Relaxed structures: Si

The amount of Sb in Si was varied, by putting it in place of one Si atom in cells of 54, 32 and 16 atoms. In each cell the atoms and the lattice relaxed.

Sb substituting for Si in Si (Fd-3m), 1.85% Sb, relaxed in r2SCAN (VASP):
{"group": "F-43m", "cell": {"a": 16.371}, "sites": [["Sb", "4a", 0, 0, 0], ["Si", "4c", 0.25, 0.25, 0.25], ["Si", "16e", 0.0832, 0.0832, 0.5832], ["Si", "16e", 0.0902, 0.0902, 0.9097], ["Si", "16e", 0.1665, 0.1665, 0.6665], ["Si", "16e", 0.1667, 0.1667, 0.3333], ["Si", "24f", 0, 0, 0.3337], ["Si", "24g", 0.0838, 0.25, 0.75], ["Si", "48h", 0.001, 0.1681, 0.1681], ["Si", "48h", 0.0832, 0.0832, 0.2505]]}

Sb substituting for Si in Si (Fd-3m), 1.85% Sb, relaxed in PBEsol (VASP):
{"group": "F-43m", "cell": {"a": 16.355}, "sites": [["Sb", "4a", 0, 0, 0], ["Si", "4c", 0.25, 0.25, 0.25], ["Si", "16e", 0.0832, 0.0832, 0.5832], ["Si", "16e", 0.0904, 0.0904, 0.9096], ["Si", "16e", 0.1665, 0.1665, 0.6665], ["Si", "16e", 0.1667, 0.1667, 0.3333], ["Si", "24f", 0, 0, 0.3338], ["Si", "24g", 0.0838, 0.25, 0.75], ["Si", "48h", 0.0011, 0.1681, 0.1681], ["Si", "48h", 0.0832, 0.0832, 0.2506]]}

Sb substituting for Si in Si (Fd-3m), 3.12% Sb, relaxed in r2SCAN (VASP):
{"group": "I-43m", "cell": {"a": 10.933}, "sites": [["Sb", "2a", 0, 0, 0], ["Si", "6b", 0, 0, 0.5], ["Si", "8c", 0.1357, 0.1357, 0.8643], ["Si", "24g", 0.0011, 0.2526, 0.2526], ["Si", "24g", 0.1238, 0.1238, 0.3753]]}

Sb substituting for Si in Si (Fd-3m), 3.12% Sb, relaxed in PBEsol (VASP):
{"group": "I-43m", "cell": {"a": 10.921}, "sites": [["Sb", "2a", 0, 0, 0], ["Si", "6b", 0, 0, 0.5], ["Si", "8c", 0.1359, 0.1359, 0.8641], ["Si", "24g", 0.0013, 0.2527, 0.2527], ["Si", "24g", 0.1238, 0.1238, 0.3753]]}

Sb substituting for Si in Si (Fd-3m), 6.25% Sb, relaxed in r2SCAN (VASP):
{"group": "F-43m", "cell": {"a": 10.989}, "sites": [["Sb", "4a", 0, 0, 0], ["Si", "4b", 0, 0, 0.5], ["Si", "16e", 0.1241, 0.1241, 0.3759], ["Si", "16e", 0.1341, 0.1341, 0.8659], ["Si", "24g", 0.0024, 0.25, 0.25]]}

Sb substituting for Si in Si (Fd-3m), 6.25% Sb, relaxed in PBEsol (VASP):
{"group": "F-43m", "cell": {"a": 10.975}, "sites": [["Sb", "4a", 0, 0, 0], ["Si", "4b", 0, 0, 0.5], ["Si", "16e", 0.124, 0.124, 0.376], ["Si", "16e", 0.1343, 0.1343, 0.8657], ["Si", "24g", 0.0028, 0.25, 0.25]]}
